Relaxed structures: HgSnF6

In HgSnF6, every Sn atom was replaced by Si, Ge, Hf or Pb. Each began in the structure of HgSnF6, and the atoms and the lattice relaxed within its symmetry.

HgSnF6 (R-3), relaxed in PBEsol (our DFT code) (doubtful):
{"group": "R-3", "cell": {"a": 5.398, "c": 15.013}, "sites": [["F", "18f", 0.0112, 0.706, 0.5766], ["Hg", "3a", 0, 0, 0], ["Sn", "3b", 0, 0, 0.5]]}

HgSnF6 (R-3), relaxed in LDA (GPAW):
{"group": "R-3", "cell": {"a": 5.026, "c": 14.978}, "sites": [["F", "18f", 0.0052, 0.6412, 0.0903], ["Hg", "3a", 0, 0, 0], ["Sn", "3b", 0, 0, 0.5]]}

HgSnF6 (R-3), relaxed in r2SCAN (VASP):
{"group": "R-3", "cell": {"a": 5.225, "c": 15.329}, "sites": [["F", "18f", 0.0069, 0.6957, 0.4243], ["Hg", "3a", 0, 0, 0], ["Sn", "3b", 0, 0, 0.5]]}

HgSnF6 (R-3), relaxed in SCAN+rVV10 (VASP):
{"group": "R-3", "cell": {"a": 5.134, "c": 15.241}, "sites": [["F", "18f", 0.0123, 0.3634, 0.0907], ["Hg", "3a", 0, 0, 0], ["Sn", "3b", 0, 0, 0.5]]}

HgSnF6 (R-3), relaxed in HSE06 (our DFT code):
{"group": "R-3", "cell": {"a": 5.672, "c": 14.871}, "sites": [["F", "18f", 0.0285, 0.4104, 0.2432], ["Hg", "3a", 0, 0, 0], ["Sn", "3b", 0, 0, 0.5]]}

HgSnF6 (R-3), relaxed in AM05 (SIESTA):
{"group": "R-3", "cell": {"a": 5.167, "c": 15.0}, "sites": [["F", "18f", 0.0053, 0.3666, 0.0885], ["Hg", "3a", 0, 0, 0], ["Sn", "3b", 0, 0, 0.5]]}

HgSiF6 (R-3), relaxed in LDA (GPAW):
{"group": "R-3", "cell": {"a": 4.844, "c": 13.544}, "sites": [["F", "18f", 0.0284, 0.4029, 0.0946], ["Hg", "3a", 0, 0, 0], ["Si", "3b", 0, 0, 0.5]]}

HgSiF6 (R-3), relaxed in SCAN+rVV10 (VASP):
{"group": "R-3", "cell": {"a": 4.917, "c": 13.7}, "sites": [["F", "18f", 0.0353, 0.4047, 0.0954], ["Hg", "3a", 0, 0, 0], ["Si", "3b", 0, 0, 0.5]]}

HgSiF6 (R-3), relaxed in HSE06 (our DFT code):
{"group": "R-3", "cell": {"a": 5.211, "c": 13.802}, "sites": [["F", "18f", 0.0113, 0.7404, 0.5706], ["Hg", "3a", 0, 0, 0], ["Si", "3b", 0, 0, 0.5]]}

HgSiF6 (R-3), relaxed in AM05 (SIESTA):
{"group": "R-3", "cell": {"a": 4.969, "c": 13.652}, "sites": [["F", "18f", 0.0319, 0.6256, 0.0943], ["Hg", "3a", 0, 0, 0], ["Si", "3b", 0, 0, 0.5]]}

HgGeF6 (R-3), relaxed in LDA (GPAW):
{"group": "R-3", "cell": {"a": 4.93, "c": 13.957}, "sites": [["F", "18f", 0.0169, 0.389, 0.0922], ["Ge", "3b", 0, 0, 0.5], ["Hg", "3a", 0, 0, 0]]}

HgGeF6 (R-3), relaxed in SCAN+rVV10 (VASP):
{"group": "R-3", "cell": {"a": 5.006, "c": 14.164}, "sites": [["F", "18f", 0.0238, 0.3899, 0.093], ["Ge", "3b", 0, 0, 0.5], ["Hg", "3a", 0, 0, 0]]}

HgGeF6 (R-3), relaxed in AM05 (SIESTA):
{"group": "R-3", "cell": {"a": 5.048, "c": 14.066}, "sites": [["F", "18f", 0.0185, 0.6271, 0.0916], ["Ge", "3b", 0, 0, 0.5], ["Hg", "3a", 0, 0, 0]]}

HgHfF6 (R-3), relaxed in r2SCAN (VASP) (doubtful: it relaxed to a cell whose proportions differ from the given one's by over 8%):
{"group": "R-3", "cell": {"a": 5.307, "c": 15.569}, "sites": [["F", "18f", 0.0108, 0.7012, 0.5751], ["Hf", "3b", 0, 0, 0.5], ["Hg", "3a", 0, 0, 0]]}

HgHfF6 (R-3), relaxed in SCAN+rVV10 (VASP) (doubtful: it relaxed to a cell whose proportions differ from the given one's by over 8%):
{"group": "R-3", "cell": {"a": 5.15, "c": 15.591}, "sites": [["F", "18f", 0.0051, 0.6907, 0.425], ["Hf", "3b", 0, 0, 0.5], ["Hg", "3a", 0, 0, 0]]}

HgHfF6 (R-3), relaxed in HSE06 (our DFT code):
{"group": "R-3", "cell": {"a": 6.073, "c": 14.899}, "sites": [["F", "18f", 0.0232, 0.53, 0.2443], ["Hf", "3b", 0, 0, 0.5], ["Hg", "3a", 0, 0, 0]]}

HgHfF6 (R-3), relaxed in AM05 (SIESTA) (doubtful: it relaxed to a cell whose proportions differ from the given one's by over 8%):
{"group": "R-3", "cell": {"a": 5.274, "c": 14.995}, "sites": [["F", "18f", 0.0124, 0.3139, 0.4222], ["Hf", "3b", 0, 0, 0.5], ["Hg", "3a", 0, 0, 0]]}

HgPbF6 (R-3), relaxed in PBEsol (our DFT code):
{"group": "R-3", "cell": {"a": 5.468, "c": 15.464}, "sites": [["F", "18f", 0.0137, 0.6964, 0.5788], ["Hg", "3a", 0, 0, 0], ["Pb", "3b", 0, 0, 0.5]]}

HgPbF6 (R-3), relaxed in SCAN+rVV10 (VASP) (doubtful: it relaxed to a cell whose proportions differ from the given one's by over 8%):
{"group": "R-3", "cell": {"a": 5.155, "c": 15.845}, "sites": [["F", "18f", 0.0002, 0.6502, 0.0888], ["Hg", "3a", 0, 0, 0], ["Pb", "3b", 0, 0, 0.5]]}

HgPbF6 (R-3), relaxed in HSE06 (our DFT code):
{"group": "R-3", "cell": {"a": 5.77, "c": 15.21}, "sites": [["F", "18f", 0.0191, 0.4036, 0.2453], ["Hg", "3a", 0, 0, 0], ["Pb", "3b", 0, 0, 0.5]]}

HgPbF6 (R-3), relaxed in AM05 (SIESTA):
{"group": "R-3", "cell": {"a": 5.208, "c": 15.491}, "sites": [["F", "18f", 0.0072, 0.6462, 0.9141], ["Hg", "3a", 0, 0, 0], ["Pb", "3b", 0, 0, 0.5]]}

HgPbF6 (R-3), held on the lattice of HgSnF6, relaxed in PBEsol (our DFT code):
{"group": "R-3", "cell": {"a": 5.398, "c": 15.013}, "sites": [["F", "18f", 0.0054, 0.3188, 0.42], ["Hg", "3a", 0, 0, 0], ["Pb", "3b", 0, 0, 0.5]]}

HgPbF6 (R-3), held on the lattice of HgSnF6, relaxed in LDA (GPAW):
{"group": "R-3", "cell": {"a": 5.025, "c": 14.982}, "sites": [["F", "18f", 0.0165, 0.645, 0.9131], ["Hg", "3a", 0, 0, 0], ["Pb", "3b", 0, 0, 0.5]]}

HgPbF6 (R-3), held on the lattice of HgSnF6, relaxed in r2SCAN (VASP):
{"group": "R-3", "cell": {"a": 5.224, "c": 15.33}, "sites": [["F", "18f", 0.0008, 0.3554, 0.9124], ["Hg", "3a", 0, 0, 0], ["Pb", "3b", 0, 0, 0.5]]}

HgPbF6 (R-3), held on the lattice of HgSnF6, relaxed in SCAN+rVV10 (VASP):
{"group": "R-3", "cell": {"a": 5.133, "c": 15.244}, "sites": [["F", "18f", 0.0095, 0.6449, 0.9127], ["Hg", "3a", 0, 0, 0], ["Pb", "3b", 0, 0, 0.5]]}

HgPbF6 (R-3), held on the lattice of HgSnF6, relaxed in HSE06 (our DFT code):
{"group": "R-3", "cell": {"a": 5.671, "c": 14.867}, "sites": [["F", "18f", 0.0221, 0.3837, 0.2462], ["Hg", "3a", 0, 0, 0], ["Pb", "3b", 0, 0, 0.5]]}

HgPbF6 (R-3), held on the lattice of HgSnF6, relaxed in AM05 (SIESTA):
{"group": "R-3", "cell": {"a": 5.167, "c": 15.0}, "sites": [["F", "18f", 0.0162, 0.6439, 0.9149], ["Hg", "3a", 0, 0, 0], ["Pb", "3b", 0, 0, 0.5]]}
